MnTlAl2 (I4/mmm)

This crystal was modelled from MnGaAl2 (I4/mmm) by replacing Ga by Tl.

We optimised the atoms and lattice with plane-wave r2SCAN in our DFT code, keeping the symmetry. For comparison we relaxed it with the hybrid HSE06 (our DFT code) and PBEsol (our DFT code).

Computing times, on virtual CPUs of a shared AMD EPYC server
Method | k-points | One run
r2SCAN (our DFT code) | 13×13×13 | 90 s on 1 CPU
PBEsol (our DFT code) | 13×13×13 | 45 s on 1 CPU
LAK (VASP) | 13×13×13 | not given
HISS (our DFT code) | 11×11×11 | 50 s on 12 CPUs
HSE06 (our DFT code) | 11×11×11 | 46 s on 12 CPUs
PBEsol+DMFT (w2dynamics) | 14×14×14 | not given
One run is the wall time to compute the 4-atom cell from scratch, at fixed geometry with those k-points, plus any analysis of its bands, orbitals and charges, which differs between methods. DMFT's k-points and times are for primitive cells, which can have fewer atoms, and one run covers its bands and all the iterations of its loop.

r2SCAN tends to overstate a metal's moments. The formation energy's elemental references include antiferromagnetic fcc Mn. HSE06 tends to make a metal's bands too wide and its moments too large, so a GGA is often nearer to measurement. The density of states is a broadened average over interpolated bands, and can be 20% or more from the value at the Fermi level itself. Bulk MnTlAl2 was computed with parallel spins. At its relaxed geometry under PBEsol, the lower of two antiparallel starts ends about 75 meV per magnetic atom lower, so the moment, gap and stability given are not the ground state's. That test may not hold for r2SCAN, which finds much larger moments.

data_MnTlAl2
_symmetry_space_group_name_H-M 'I4/mmm'
_symmetry_Int_Tables_number 139
_cell_length_a 4.062
_cell_length_b 4.062
_cell_length_c 8.714
_cell_angle_alpha 90
_cell_angle_beta 90
_cell_angle_gamma 90
loop_
_atom_site_label
_atom_site_fract_x
_atom_site_fract_y
_atom_site_fract_z
Al1 0 0.5 0.25
Mn1 0 0 0
Tl1 0 0 0.5

Property | r2SCAN | HSE06 | PBEsol
Formation energy (eV/atom) | 0.194 | 0.183 | 0.245
Spin moment per atom (μB) | 0.84 | 1.00 | 0.56
Volume per atom (Å³) | 17.97 | 19.24 | 16.42
Bulk modulus (GPa) | n/a | 57 | 78
Density of states at E_F (states/eV per atom) | 0.47 | 0.42 | 0.43

It has no band gap in r2SCAN, and the states at the Fermi level are mainly Mn d and Al p. It has none in HISS or HSE06 either. The machine-learned potential PET-OMat-S disagrees on the bulk modulus, giving 25 GPa. r2SCAN-L in the program VASP has no result, as it failed a test of convergence. Dynamical mean-field theory (PBEsol+DMFT in w2dynamics; U = 6 eV and J = 0.76 eV on Mn d) describes the paramagnet at 600 K. Such results depend on U and J. The paramagnet is a bad metal, in which d electrons of Mn scatter too strongly to form quasiparticles, so it has no mass enhancement. It has unscreened d moments of up to 3.1 μB.

At 0 K, r2SCAN finds no imaginary vibration at the zone centre. In r2SCAN it is unstable against its elements.